Relaxed structures: SnSi3O8

The amount of N in SnSi3O8 was varied, by putting it in place of one O atom (next to 2 Si and 1 Sn) in cells of 48, 24 and 12 atoms. In each cell the atoms and the lattice relaxed.

N substituting for O (next to 2 Si and 1 Sn) in SnSi3O8 (Cmmm), 3.12% N, spin-polarized, relaxed in LDA (Quantum ESPRESSO):
48
Lattice="5.6441 -5.9974 0 5.6371 5.9908 0 -5.6406 0.0033 6.1771" pbc="T T T"
O 4.074 -4.226 0
O 7.189 -4.227 0
Sn 5.638 -3 0
Si 8.457 -2.988 0
O 4.068 -1.78 0
O 7.209 -1.774 0
Si 1.465 0.005 0
Si 4.171 -0.028 0
Si 7.115 -0.003 0
Si 9.809 -0.002 0
N 4.063 1.742 0
O 7.21 1.763 0
Sn 5.628 2.988 0
Si 8.45 2.985 0
O 7.197 4.217 0
O 4.071 4.253 0
O 0 0.006 1.081
O 5.654 -0.032 1.083
O 2.809 -0.013 1.21
O 8.46 0.002 1.207
O 2.823 -2.998 1.886
O 2.827 3 1.886
O 5.642 -2.998 2.004
O 5.646 3.009 2.021
Si 1.474 -2.997 3.084
Si 4.176 -2.995 3.081
O -1.565 -1.223 3.09
O 1.572 -1.228 3.098
O 4.075 -1.226 3.087
O 7.212 -1.232 3.079
Sn 0.003 -0.001 3.087
Si 2.821 0.001 3.105
Sn 5.644 -0.004 3.091
Si 8.462 -0.002 3.072
O -1.563 1.23 3.091
O 1.567 1.229 3.087
O 4.078 1.227 3.087
O 7.207 1.226 3.09
Si 1.471 2.997 3.093
Si 4.173 2.999 3.096
O 0.001 -2.995 4.173
O 0.006 3.012 4.156
O 2.831 -2.994 4.291
O 2.819 2.996 4.291
O -2.832 -0.01 4.967
O 2.819 0.005 4.97
O 0.013 -0.028 5.094
O 5.641 0.002 5.096

N substituting for O (next to 2 Si and 1 Sn) in SnSi3O8 (Cmmm), 6.25% N, spin-polarized, relaxed in LDA (Quantum ESPRESSO):
24
Lattice="-0.0071 6.0023 0 0 0 -6.1878 -5.6449 -2.9945 3.0939" pbc="T T T"
O -2.842 3.004 -4.306
O -4.1 -1.214 -3.094
Si -2.833 0.018 -3.094
O -4.083 1.245 -3.094
O -1.57 1.253 -3.094
Si -4.184 3.024 -3.094
Si -1.47 2.981 -3.094
N -1.587 4.751 -3.094
Sn -0.011 5.985 -3.094
O -5.643 -2.982 -2.018
O -2.842 3.004 -1.881
O -2.814 0.005 -1.205
O -5.629 -0.011 -1.084
O -4.08 -1.777 0
Si -4.175 -0.005 0
Si -1.463 0.01 0
O -4.068 1.765 0
O -1.572 1.781 0
Si -2.832 3.001 0
Sn -0.008 3.012 0
O -1.575 4.235 0
O -5.629 -0.011 1.084
O -2.814 0.005 1.205
O -5.643 -2.982 2.018

N substituting for O (next to 2 Si and 1 Sn) in SnSi3O8 (Cmmm), 12.5% N, spin-polarized, relaxed in LDA (Quantum ESPRESSO):
12
Lattice="-0.0073 3.0084 -3.103 -0.0073 3.0084 3.103 5.6687 -0.0136 0" pbc="T T T"
O 0.014 3.002 -2.021
O 2.824 3.003 -1.887
Si 1.473 0.005 0
N 4.077 1.75 0
O 1.56 1.772 0
Si 2.811 3.013 0
Sn 5.653 2.989 0
O 1.56 4.239 0
O 4.083 4.256 0
Si 4.196 5.992 0
O 2.824 3.003 1.887
O 0.014 3.002 2.021
